Computed properties of Zr3TiS (Pm-3m)

Zr3TiS was modelled from Zr3TiO (Pm-3m) by replacing O by S.

r2SCAN: meta-GGA DFT (VASP), gave the structure
HSE06: hybrid DFT (VASP), at the r2SCAN geometry
PBEsol: plane-wave DFT (VASP), relaxed for itself
MACE-MPA-0: machine-learned potential, relaxed for itself

Computing times, on virtual CPUs of a shared Intel Xeon server
Method | k-points | One run
r2SCAN (VASP) | 9×9×9 | not given
r2SCAN (GPAW) | 9×9×9 | 5.1 min on 6 CPUs
PBEsol (VASP) | 9×9×9 | not given
SCAN (VASP) | 9×9×9 | not given
HSE06 (VASP) | 8×8×8 | not given
MACE-MPA-0 | n/a | under 1 s on 1 CPU
PBEsol+DMFT (w2dynamics) | 12×12×12 | not given
One run is the wall time to compute the 5-atom cell from scratch, at fixed geometry with those k-points, plus any analysis of its bands, orbitals and charges, which differs between methods. HSE06 (VASP) takes its exact exchange from every second k-point along each axis. DMFT's k-points and times are for primitive cells, which can have fewer atoms, and one run covers its bands and all the iterations of its loop.

A machine-learned potential finds that this structure, once disturbed, distorts and gains at least 153 meV per atom. The formation energy's elemental references include the S8 molecule. HSE06 tends to make a metal's bands too wide and its moments too large, so a GGA is often nearer to measurement. The density of states is a broadened average over interpolated bands, and can be 20% or more from the value at the Fermi level itself.

The crystal is cubic (Pm-3m). Its primitive cell in extended XYZ format, in Å:
5
Lattice="4.8094 0 0 0 4.8094 0 0 0 4.8094" pbc="T T T"
S 2.405 2.405 2.405
Ti 0 0 0
Zr 0 2.405 2.405
Zr 2.405 0 2.405
Zr 2.405 2.405 0

At 0 K, MACE-MPA-0 finds it unstable, with imaginary vibration at the zone centre (down to 68i cm⁻¹).

Formation energy (eV/atom): r2SCAN gives −0.467, PBEsol gives −0.420, MACE-MPA-0 gives −0.317
Volume per atom (Å³): r2SCAN gives 22.25, PBEsol gives 21.61, MACE-MPA-0 gives 22.51
Bulk modulus (GPa): MACE-MPA-0 gives 107
Density of states at E_F (states/eV per atom): r2SCAN gives 0.78, HSE06 gives 0.47, PBEsol gives 0.96

It has no band gap in r2SCAN, and the states at the Fermi level are mainly Ti d and Zr d. It has none in HSE06 either. Dynamical mean-field theory (PBEsol+DMFT in w2dynamics; U = 4.6 eV and J = 0.57 eV on Ti d; a static U of 3 eV on S p) describes the paramagnet at 600 K. Such results depend on U and J, and some true Mott insulators stay metals. The paramagnet is a Fermi liquid. It has a mass enhancement of 1.3 and no large unscreened d moment.